Hexagonal La6ZnCuAl6Si4 from first principles

La6ZnCuAl6Si4 was built from La3CuAl3Si2 (P-62m) by replacing 50% of the Cu by Au in an ordered pattern, then replacing Au by Zn.

How was it computed?
r2SCAN: meta-GGA DFT (VASP), gave the structure
PBEsol: plane-wave DFT (VASP), relaxed for itself
PET-MAD-S 1.6: machine-learned potential, relaxed for itself

Computing times, on virtual CPUs of a shared Intel Xeon server
Method | k-points | One run
r2SCAN (VASP) | 5×5×4 | 4.3 min on 16 CPUs
PBEsol (VASP) | 5×5×4 | 3.3 min on 8 CPUs
PET-MAD-S 1.6 | n/a | under 1 s on 1 CPU
One run is the wall time to compute the 18-atom cell from scratch, at fixed geometry with those k-points, plus any analysis of its bands, orbitals and charges, which differs between methods.

The density of states is a broadened average over interpolated bands, and can be 20% or more from the value at the Fermi level itself.

What does the calculation predict?
Method | Formation energy (eV/atom) | Volume per atom (Å³) | Bulk modulus (GPa) | Density of states within 0.4 eV of E_F (states/eV per atom)
r2SCAN | −0.586 | 22.28 | n/a | 0.41
PBEsol | −0.569 | 21.54 | n/a | 0.45
PET-MAD-S 1.6 | −0.578 | 22.42 | 65 | n/a

It has no band gap in r2SCAN. r2SCAN in the program GPAW has no result, as it didn't converge within the allowed steps.

What is known of its stability?
At 0 K, PET-MAD-S 1.6 finds no imaginary vibration at the zone centre.

Where are the atoms?
The crystal is hexagonal (P-62m). Its primitive cell in extended XYZ format, in Å:
18
Lattice="-3.631 6.2891 0 -3.631 -6.2891 0 0 0 8.7826" pbc="T T T"
Al -0.835 -1.446 2.236
Al -0.835 -1.446 6.546
Al -0.835 1.446 2.236
Al -0.835 1.446 6.546
Al -5.592 0 2.236
Al -5.592 0 6.546
Si -3.631 2.096 2.201
Si -3.631 2.096 6.582
Si -3.631 -2.096 2.201
Si -3.631 -2.096 6.582
Zn 0 0 0
Cu 0 0 4.391
La -2.15 -3.723 0
La -2.164 -3.749 4.391
La -2.15 3.723 0
La -2.164 3.749 4.391
La -2.963 0 0
La -2.933 0 4.391